Relaxed structures: CaRh2GaSi

In CaRh2GaSi, one Si atom in 5 was replaced by Zn or As. All runs used one cell of 25 atoms, in which the atoms and the lattice relaxed.

CaRh2GaSi (I4mm), relaxed in PBEsol:
{"group": "I4mm", "cell": {"a": 4.123, "c": 10.038}, "sites": [["Ca", "2a", 0, 0, 0.0001], ["Ga", "2a", 0, 0, 0.3774], ["Rh", "4b", 0, 0.5, 0.2422], ["Si", "2a", 0, 0, 0.6332]]}

CaRh2GaSi (I4mm), relaxed in HSE06:
{"group": "I4mm", "cell": {"a": 4.167, "c": 10.006}, "sites": [["Ca", "2a", 0, 0, 0.0004], ["Ga", "2a", 0, 0, 0.3739], ["Rh", "4b", 0, 0.5, 0.2416], ["Si", "2a", 0, 0, 0.6377]]}

Zn substituting for Si in CaRh2GaSi (I4mm), 1 in 5, relaxed in r2SCAN:
{"group": "I4", "cell": {"a": 9.36, "c": 9.987}, "sites": [["Ca", "2a", 0, 0, 0.998], ["Ca", "8c", 0.1005, 0.3003, 0.5007], ["Ga", "2a", 0, 0, 0.3681], ["Ga", "8c", 0.1003, 0.301, 0.8754], ["Rh", "4b", 0, 0.5, 0.2427], ["Rh", "8c", 0.0987, 0.799, 0.2399], ["Rh", "8c", 0.1021, 0.7968, 0.7484], ["Si", "8c", 0.1025, 0.3015, 0.1369], ["Zn", "2a", 0, 0, 0.6194]]}

Zn substituting for Si in CaRh2GaSi (I4mm), 1 in 5, relaxed in PBEsol:
{"group": "I4", "cell": {"a": 9.276, "c": 9.985}, "sites": [["Ca", "2a", 0, 0, 0.9989], ["Ca", "8c", 0.1005, 0.3004, 0.5006], ["Ga", "2a", 0, 0, 0.3684], ["Ga", "8c", 0.1005, 0.3012, 0.8777], ["Rh", "4b", 0, 0.5, 0.243], ["Rh", "8c", 0.0988, 0.7984, 0.2395], ["Rh", "8c", 0.1012, 0.7983, 0.7484], ["Si", "8c", 0.1033, 0.302, 0.1356], ["Zn", "2a", 0, 0, 0.6154]]}

Zn substituting for Si in CaRh2GaSi (I4mm), 1 in 5, relaxed in HSE06:
{"group": "I4", "cell": {"a": 9.418, "c": 9.9}, "sites": [["Ca", "2a", 0, 0, 0.9962], ["Ca", "8c", 0.1004, 0.3005, 0.5012], ["Ga", "2a", 0, 0, 0.3651], ["Ga", "8c", 0.1004, 0.3013, 0.8729], ["Rh", "4b", 0, 0.5, 0.2415], ["Rh", "8c", 0.0987, 0.7992, 0.2391], ["Rh", "8c", 0.1032, 0.7947, 0.7487], ["Si", "8c", 0.1019, 0.3011, 0.14], ["Zn", "2a", 0, 0, 0.6244]]}

As substituting for Si in CaRh2GaSi (I4mm), 1 in 5, relaxed in r2SCAN:
{"group": "I4", "cell": {"a": 9.281, "c": 10.142}, "sites": [["As", "2a", 0, 0, 0.6218], ["Ca", "2a", 0, 0, 0.0038], ["Ca", "8c", 0.1005, 0.301, 0.4995], ["Ga", "2a", 0, 0, 0.3668], ["Ga", "8c", 0.0999, 0.2994, 0.8776], ["Rh", "4b", 0, 0.5, 0.2436], ["Rh", "8c", 0.0999, 0.7994, 0.7439], ["Rh", "8c", 0.101, 0.7984, 0.2421], ["Si", "8c", 0.1, 0.3009, 0.1359]]}

As substituting for Si in CaRh2GaSi (I4mm), 1 in 5, relaxed in PBEsol:
{"group": "I4", "cell": {"a": 9.214, "c": 10.107}, "sites": [["As", "2a", 0, 0, 0.6217], ["Ca", "2a", 0, 0, 0.0036], ["Ca", "8c", 0.1004, 0.3011, 0.4995], ["Ga", "2a", 0, 0, 0.3685], ["Ga", "8c", 0.0999, 0.2995, 0.8792], ["Rh", "4b", 0, 0.5, 0.2436], ["Rh", "8c", 0.0999, 0.7995, 0.7438], ["Rh", "8c", 0.1011, 0.7984, 0.242], ["Si", "8c", 0.0999, 0.3008, 0.1342]]}

As substituting for Si in CaRh2GaSi (I4mm), 1 in 5, relaxed in HSE06:
{"group": "I4", "cell": {"a": 9.307, "c": 10.084}, "sites": [["As", "2a", 0, 0, 0.6231], ["Ca", "2a", 0, 0, 0.0038], ["Ca", "8c", 0.1006, 0.301, 0.4998], ["Ga", "2a", 0, 0, 0.3662], ["Ga", "8c", 0.0999, 0.2991, 0.8757], ["Rh", "4b", 0, 0.5, 0.2432], ["Rh", "8c", 0.0999, 0.7996, 0.7428], ["Rh", "8c", 0.1007, 0.7985, 0.2418], ["Si", "8c", 0.1001, 0.3008, 0.1391]]}
